Crystal record: CrFeN2 (P3m1)

The starting structure is that of MnN (P6_3mc), with Mn replaced by equal parts of Cr and Fe in one ordered arrangement.

We optimised the atoms and lattice with plane-wave PBE in VASP, keeping the symmetry. We then ran MS2 (GPAW) on the result. For comparison we relaxed it with the machine-learned potential SevenNet-0 and WC (Quantum ESPRESSO).

Computing times, on virtual CPUs of a shared server
Method | k-points | One run
PBE (VASP) | 13×13×7 | not given
WC (Quantum ESPRESSO) | 13×13×7 | 84 s on 4 CPUs
MS2 (GPAW) | 13×13×7 | not given
SevenNet-0 | n/a | under 1 s on 1 CPU
One run is the wall time to compute the 4-atom cell from scratch, at fixed geometry with those k-points, plus any analysis of its bands, orbitals and charges, which differs between methods.

The density of states is a broadened average over interpolated bands, and can be 20% or more from the value at the Fermi level itself. Bulk CrFeN2 was computed with parallel spins. At its relaxed geometry under PBE, the lower of two antiparallel starts ends within 15 meV per magnetic atom, so the true order is left open. The k-mesh alone can make changes of about 3% in the density of states, so its trend here is hardly resolved.

data_CrFeN2
_symmetry_space_group_name_H-M 'P3m1'
_symmetry_Int_Tables_number 156
_cell_length_a 3.022
_cell_length_b 3.022
_cell_length_c 5.085
_cell_angle_alpha 90
_cell_angle_beta 90
_cell_angle_gamma 120
loop_
_atom_site_label
_atom_site_fract_x
_atom_site_fract_y
_atom_site_fract_z
N1 0.3333 0.6667 0.6182
N2 0 0 0.1341
Cr1 0.3333 0.6667 0.9861
Fe1 0 0 0.5057

Method | Formation energy (eV/atom) | Bulk modulus (GPa) | Density of states within 0.4 eV of E_F (states/eV per atom)
PBE | −0.199 | n/a | 0.73
SevenNet-0 | −0.300 | 132 | n/a
MS2 | n/a | n/a | 0.52
WC | −0.327 | n/a | 0.74

In GPAW, PBE gives a formation energy of −0.146 eV/atom.

At 0 K, PBE finds no imaginary vibration at the zone centre, though SevenNet-0 finds it unstable, with imaginary vibration in a supercell of 32 atoms (down to 57i cm⁻¹).